Relaxed structures: NbSn3S8

Sheets with different numbers of (100) layers were taken from layered NbSn3S8, stacked as in the bulk. Indices refer to the conventional cell of the ordered crystal (C2/m). On the hexagonal axes of the simpler crystal in which Nb and Sn aren't told apart, (100) is of the type {0001}. Each sheet stands free in vacuum, and its atoms and in-plane lattice relaxed.

NbSn3S8 (C2/m), relaxed in rVV10 (our DFT code):
{"group": "C2/m", "cell": {"a": 13.271, "b": 3.656, "c": 13.137, "beta": 119.62}, "sites": [["Nb", "2b", 0, 0.5, 0], ["S", "4i", 0.1236, 0.5, 0.9067], ["S", "4i", 0.1237, 0, 0.1396], ["S", "4i", 0.1298, 0, 0.6482], ["S", "4i", 0.1305, 0.5, 0.4], ["Sn", "2d", 0, 0.5, 0.5], ["Sn", "4i", 0.0016, 0, 0.2519]]}

NbSn3S8 (C2/m), relaxed in optB88-vdW (CP2K):
{"group": "C2/m", "cell": {"a": 13.21, "b": 3.662, "c": 13.143, "beta": 119.76}, "sites": [["Nb", "2b", 0, 0.5, 0], ["S", "4i", 0.1245, 0.5, 0.908], ["S", "4i", 0.1248, 0, 0.1389], ["S", "4i", 0.1304, 0, 0.6488], ["S", "4i", 0.1315, 0.5, 0.4002], ["Sn", "2d", 0, 0.5, 0.5], ["Sn", "4i", 0.0022, 0, 0.2514]]}

A sheet of NbSn3S8 (C2/m), 1 layer, relaxed in r2SCAN+D3(BJ) (our DFT code):
12
Lattice="3.583 0 0 0 12.8224 0 0 0 16.0114" pbc="T T F"
S 0 5.329 6.549
S 1.792 8.513 6.491
S 1.792 2.044 6.628
S 0 11.805 6.572
Sn 0 9.597 7.945
Nb 1.792 0 8.006
Sn 1.792 6.411 8.006
Sn 0 3.226 8.066
S 0 1.018 9.439
S 1.792 10.779 9.383
S 1.792 4.309 9.52
S 0 7.493 9.462

A sheet of NbSn3S8 (C2/m), 1 layer, relaxed in rVV10 (our DFT code):
12
Lattice="3.6473 0 0 0 13.0703 0 0 0 16.0114" pbc="T T F"
S 0 5.43 6.524
S 1.824 8.673 6.451
S 1.824 2.054 6.615
S 0 12.065 6.557
Sn 0 9.782 7.931
Nb 1.824 0 8.006
Sn 1.824 6.535 8.006
Sn 0 3.288 8.08
S 1.824 11.016 9.397
S 0 1.006 9.454
S 0 7.64 9.488
S 1.824 4.398 9.561

A sheet of NbSn3S8 (C2/m), 1 layer, relaxed in optB88-vdW (CP2K):
12
Lattice="3.6487 0 0 0 13.0586 0 0 0 16.0114" pbc="T T F"
S 1.824 8.669 6.448
S 0 5.422 6.526
S 1.824 2.042 6.611
S 0 12.067 6.554
Sn 0 9.784 7.924
Nb 1.824 0 8.006
Sn 1.824 6.529 8.006
Sn 0 3.274 8.088
S 1.824 11.016 9.4
S 0 0.991 9.457
S 0 7.637 9.486
S 1.824 4.389 9.564

A sheet of NbSn3S8 (C2/m), 2 layers, relaxed in r2SCAN+D3(BJ) (our DFT code):
24
Lattice="3.5862 0 0 0 12.8198 0 0 0 21.7812" pbc="T T F"
S 1.793 8.511 6.35
S 0 5.293 6.382
S 1.793 1.939 6.603
S 0 11.874 6.666
Sn 1.793 6.383 7.844
Sn 0 9.579 7.803
Sn 0 3.208 7.913
Nb 1.793 12.786 8.216
S 0 7.453 9.3
S 1.793 4.305 9.366
S 1.793 10.697 9.356
S 0 1.092 9.506
S 1.793 8.528 12.275
S 0 5.315 12.415
S 0 11.743 12.425
S 1.793 2.167 12.482
Nb 0 9.654 13.565
Sn 0 3.237 13.937
Sn 1.793 6.412 13.868
Sn 1.793 0.041 13.978
S 1.793 10.566 15.115
S 0 7.681 15.178
S 0 1.109 15.432
S 1.793 4.327 15.399

A sheet of NbSn3S8 (C2/m), 2 layers, relaxed in rVV10 (our DFT code):
24
Lattice="3.657 0 0 0 13.0681 0 0 0 21.7812" pbc="T T F"
S 1.829 8.666 6.288
S 0 5.389 6.356
S 1.829 1.931 6.638
S 0 12.18 6.722
Sn 0 9.777 7.747
Sn 1.829 6.508 7.845
Sn 0 3.276 7.923
Nb 1.829 13.035 8.34
S 0 7.608 9.312
S 1.829 4.399 9.411
S 1.829 10.929 9.4
S 0 1.105 9.599
S 1.829 8.701 12.182
S 0 5.407 12.37
S 0 11.945 12.381
S 1.829 2.198 12.469
Nb 0 9.84 13.441
Sn 0 3.298 13.936
Sn 1.829 6.53 13.858
Sn 1.829 0.03 14.034
S 0 7.876 15.143
S 1.829 10.694 15.06
S 1.829 4.417 15.425
S 0 1.141 15.494

A sheet of NbSn3S8 (C2/m), 2 layers, relaxed in optB88-vdW (CP2K):
24
Lattice="3.6603 0 0 0 13.0668 0 0 0 21.7812" pbc="T T F"
S 1.83 8.657 6.288
S 0 5.378 6.372
S 1.83 1.909 6.658
S 0 12.199 6.747
Sn 0 9.781 7.735
Sn 0 3.261 7.941
Sn 1.83 6.5 7.862
Nb 1.83 13.031 8.377
S 0 7.61 9.319
S 1.83 4.389 9.429
S 1.83 10.927 9.413
S 0 1.094 9.631
S 1.83 8.711 12.151
S 0 5.416 12.352
S 0 11.945 12.368
S 1.83 2.196 12.463
Nb 0 9.841 13.405
Sn 1.83 6.545 13.84
Sn 0 3.305 13.919
Sn 1.83 0.024 14.046
S 1.83 10.673 15.034
S 0 7.897 15.123
S 1.83 4.427 15.409
S 0 1.149 15.493
